Relaxed structures: Al3PAs2

Films of Al3PAs2 with (010) faces were cut to different thicknesses. Each has the bulk's composition, and bare surfaces. Indices refer to the conventional cell of the ordered crystal (Cc). On the cubic axes of the simpler crystal in which P and As aren't told apart, (010) is of the type {110}. The in-plane lattice was held at the bulk's, and all atoms relaxed.

The (010) surface of Al3PAs2 (Cc), 6.0 Å film, relaxed in PBEsol (VASP):
12
Lattice="6.8696 -0.0026 0 -2.2889 6.4773 0 0 0 17.0711" pbc="T T F"
As 2.319 0.788 6.29
P 4.568 4.055 6.4
Al 2.496 3.129 6.929
Al -2.118 6.32 6.929
As 5.544 0.935 8.536
Al 5.479 3.41 8.513
As 0.965 4.175 8.536
Al 3.189 0.173 8.558
Al 2.461 3.08 10.142
Al -2.084 6.369 10.142
P 2.277 0.818 10.671
As 4.609 4.026 10.781

The (010) surface of Al3PAs2 (Cc), 11.9 Å film, relaxed in PBEsol (VASP):
24
Lattice="6.8696 -0.0026 0 -2.2889 6.4773 0 0 0 23.0213" pbc="T T F"
As 2.357 0.757 6.307
P 4.613 4.027 6.362
Al 2.592 3.071 7.014
Al -2.034 6.249 7.031
Al 5.612 3.318 8.377
Al 3.295 0.095 8.49
As 5.625 0.875 8.583
As 1.05 4.118 8.554
P 2.213 0.859 10.494
As 4.516 4.097 10.463
Al 6.818 0.087 10.61
Al 2.207 3.243 10.56
Al 3.383 0.089 12.412
P 5.648 0.858 12.527
Al 5.642 3.242 12.461
As 1.081 4.098 12.558
As 2.19 0.877 14.438
Al 6.73 0.094 14.532
As 4.484 4.117 14.467
Al 2.177 3.319 14.645
Al -0.842 3.072 16.007
Al 1.401 6.248 15.99
As 5.792 0.756 16.714
P 1.178 4.028 16.659

The (010) surface of Al3PAs2 (Cc), 17.9 Å film, relaxed in PBEsol (VASP):
36
Lattice="6.8696 -0.0026 0 -2.2889 6.4773 0 0 0 28.9714" pbc="T T F"
As 2.385 0.739 6.308
P 4.639 4.006 6.371
Al 2.615 3.054 7.01
Al -2.009 6.233 7.022
Al 5.632 3.304 8.392
Al 3.318 0.079 8.495
As 1.072 4.102 8.548
As 5.648 0.859 8.569
P 2.241 0.841 10.504
Al 2.233 3.224 10.547
As 4.542 4.077 10.487
Al -0.024 0.071 10.587
Al 3.408 0.074 12.432
P 5.665 0.847 12.49
Al 5.662 3.224 12.498
As 1.088 4.092 12.526
Al 6.793 0.051 14.422
As 2.241 0.843 14.459
Al 2.214 3.29 14.549
As 4.532 4.08 14.512
As 5.667 0.852 16.445
Al -1.171 3.314 16.539
P 1.085 4.087 16.482
Al 1.083 6.464 16.473
Al 2.267 3.309 18.385
Al 4.524 6.461 18.424
As 2.252 0.839 18.485
P 4.531 4.078 18.468
As 5.651 0.862 20.423
As 1.069 4.099 20.402
Al 5.609 3.316 20.476
Al 3.341 0.066 20.579
Al 2.57 2.993 21.949
Al -1.964 6.294 21.961
P 2.349 0.769 22.601
As 4.676 3.976 22.664
